Relaxed structures: ZrTiMoPd

Films of ZrTiMoPd with (110) faces were cut to different thicknesses. Each has the bulk's composition, and bare surfaces. The in-plane lattice was held at the bulk's, and all atoms relaxed.

The (110) surface of ZrTiMoPd (F-43m), 4.5 Å film, relaxed in r2SCAN:
8
Lattice="6.4631 0 0 0 4.5701 0 0 0 15.2658" pbc="T T F"
Zr 3.209 2.285 6.369
Pd 1.513 0 6.557
Mo 4.962 0 6.663
Ti 0.01 2.285 6.786
Ti 3.242 0 8.48
Mo 1.731 2.285 8.602
Pd 4.745 2.285 8.709
Zr 6.441 0 8.896

The (110) surface of ZrTiMoPd (F-43m), 4.5 Å film, relaxed in PBEsol:
8
Lattice="6.4088 0 0 0 4.5317 0 0 0 15.2658" pbc="T T F"
Zr 3.191 2.266 6.381
Pd 1.502 0 6.559
Mo 4.913 0 6.68
Ti 0.007 2.266 6.781
Ti 3.211 0 8.485
Mo 1.709 2.266 8.586
Pd 4.707 2.266 8.707
Zr 6.395 0 8.885

The (110) surface of ZrTiMoPd (F-43m), 6.8 Å film, relaxed in r2SCAN:
12
Lattice="6.4631 0 0 0 4.5701 0 0 0 17.5317" pbc="T T F"
Zr 3.246 2.285 6.436
Pd 1.614 0 6.585
Mo 4.88 0 6.567
Ti 6.422 2.285 6.621
Ti 3.276 0 8.766
Zr 6.448 0 8.766
Mo 1.64 2.285 8.766
Pd 4.787 2.285 8.766
Pd 1.614 0 10.946
Ti 6.422 2.285 10.91
Mo 4.88 0 10.965
Zr 3.246 2.285 11.095

The (110) surface of ZrTiMoPd (F-43m), 6.8 Å film, relaxed in PBEsol:
12
Lattice="6.4088 0 0 0 4.5317 0 0 0 17.5317" pbc="T T F"
Zr 3.219 2.266 6.453
Pd 1.601 0 6.601
Mo 4.837 0 6.587
Ti 6.373 2.266 6.638
Ti 3.251 0 8.766
Zr 6.386 0 8.766
Mo 1.627 2.266 8.766
Pd 4.742 2.266 8.766
Pd 1.601 0 10.93
Mo 4.837 0 10.945
Ti 6.373 2.266 10.894
Zr 3.219 2.266 11.079

The (110) surface of ZrTiMoPd (F-43m), 9.1 Å film, relaxed in r2SCAN:
16
Lattice="6.4631 0 0 0 4.5701 0 0 0 19.7975" pbc="T T F"
Zr 3.25 2.285 6.427
Pd 1.58 0 6.552
Mo 4.888 0 6.579
Ti 6.457 2.285 6.632
Ti 3.246 0 8.648
Mo 1.625 2.285 8.69
Zr 6.444 0 8.782
Pd 4.825 2.285 8.773
Pd 1.593 0 11.025
Zr 3.213 2.285 11.016
Mo 4.857 0 11.108
Ti 0.015 2.285 11.149
Ti 3.225 0 13.166
Mo 1.657 2.285 13.219
Pd 4.812 2.285 13.246
Zr 0.019 0 13.371

The (110) surface of ZrTiMoPd (F-43m), 9.1 Å film, relaxed in PBEsol:
16
Lattice="6.4088 0 0 0 4.5317 0 0 0 19.7975" pbc="T T F"
Zr 3.224 2.266 6.458
Pd 1.567 0 6.572
Mo 4.844 0 6.612
Ti 6.398 2.266 6.655
Ti 3.223 0 8.665
Mo 1.612 2.266 8.699
Zr 6.391 0 8.793
Pd 4.784 2.266 8.784
Pd 1.58 0 11.014
Zr 3.187 2.266 11.005
Mo 4.817 0 11.098
Ti 0.018 2.266 11.132
Ti 3.194 0 13.143
Mo 1.64 2.266 13.185
Pd 4.772 2.266 13.225
Zr 0.019 0 13.34
